Relaxed structures: RbLiBr2

Films of RbLiBr2 were cut with (001) or (100) faces. Each has the bulk's composition, and bare surfaces. Indices refer to the conventional cell of the ordered crystal (P4/nmm). The in-plane lattice was held at the bulk's, and all atoms relaxed.

RbLiBr2 (P4/nmm), relaxed in PBEsol (GPAW):
{"group": "P4/nmm", "origin": 2, "cell": {"a": 5.014, "c": 9.6}, "sites": [["Br", "2a", 0.25, 0.75, 0], ["Br", "2c", 0.25, 0.25, 0.3443], ["Li", "2c", 0.25, 0.25, 0.0864], ["Rb", "2c", 0.25, 0.25, 0.6967]]}

The (001) surface of RbLiBr2 (P4/nmm), 9.6 Å film, relaxed in HSE06 (our DFT code):
8
Lattice="5.0802 0 0 0 5.0802 0 0 0 19.577" pbc="T T F"
Br 2.54 0 6.451
Rb 0 2.54 6.868
Li 2.54 0 8.916
Br 0 0 9.788
Br 2.54 2.54 9.788
Li 0 2.54 10.661
Rb 2.54 0 12.709
Br 0 2.54 13.126

The (001) surface of RbLiBr2 (P4/nmm), 9.6 Å film, relaxed in PBEsol (GPAW):
8
Lattice="5.014 0 0 0 5.014 0 0 0 19.577" pbc="T T F"
Br 2.507 0 6.466
Rb 0 2.507 6.921
Li 2.507 0 8.925
Br 0 0 9.788
Br 2.507 2.507 9.788
Li 0 2.507 10.652
Rb 2.507 0 12.656
Br 0 2.507 13.111

The (001) surface of RbLiBr2 (P4/nmm), 9.6 Å film, relaxed in r2SCAN (our DFT code):
8
Lattice="5.0641 0 0 0 5.0641 0 0 0 19.577" pbc="T T F"
Br 2.532 0 6.464
Rb 0 2.532 6.912
Li 2.532 0 8.922
Br 0 0 9.788
Br 2.532 2.532 9.788
Li 0 2.532 10.655
Rb 2.532 0 12.665
Br 0 2.532 13.113

The (100) surface of RbLiBr2 (P4/nmm), 10.0 Å film, relaxed in HSE06 (our DFT code):
16
Lattice="5.0802 0 0 0 9.7637 0 0 0 20.5067" pbc="T T F"
Br 2.54 9.399 6.18
Li 0 0.846 6.573
Br 0 3.281 6.649
Rb 0 6.679 6.733
Li 2.54 8.889 8.744
Rb 2.54 2.954 8.947
Br 0 9.669 8.95
Br 2.54 6.417 9.048
Br 0 3.346 11.459
Br 2.54 0.095 11.557
Rb 0 6.81 11.559
Li 0 0.875 11.762
Rb 2.54 3.085 13.774
Br 2.54 6.483 13.858
Li 2.54 8.918 13.933
Br 0 0.364 14.327

The (100) surface of RbLiBr2 (P4/nmm), 10.0 Å film, relaxed in PBEsol (GPAW):
16
Lattice="5.014 0 0 0 9.5999 0 0 0 20.5067" pbc="T T F"
Br 2.507 9.217 6.251
Li 0 0.804 6.564
Br 0 3.247 6.686
Rb 0 6.57 6.855
Li 2.507 8.747 8.849
Rb 2.507 2.874 8.935
Br 0 9.527 8.986
Br 2.507 6.273 9.127
Br 0 3.327 11.38
Br 2.507 0.073 11.52
Rb 0 6.726 11.572
Li 0 0.853 11.658
Rb 2.507 3.03 13.652
Br 2.507 6.353 13.821
Li 2.507 8.796 13.942
Br 0 0.383 14.255

The (100) surface of RbLiBr2 (P4/nmm), 10.0 Å film, relaxed in r2SCAN (our DFT code):
16
Lattice="5.0641 0 0 0 9.654 0 0 0 20.5067" pbc="T T F"
Br 2.532 9.29 6.195
Li 0 0.831 6.552
Br 0 3.262 6.663
Rb 0 6.62 6.764
Li 2.532 8.787 8.789
Rb 2.532 2.878 8.955
Br 0 9.572 8.96
Br 2.532 6.318 9.083
Br 0 3.336 11.424
Br 2.532 0.082 11.547
Rb 0 6.776 11.551
Li 0 0.867 11.717
Rb 2.532 3.034 13.743
Br 2.532 6.392 13.843
Li 2.532 8.823 13.955
Br 0 0.364 14.311
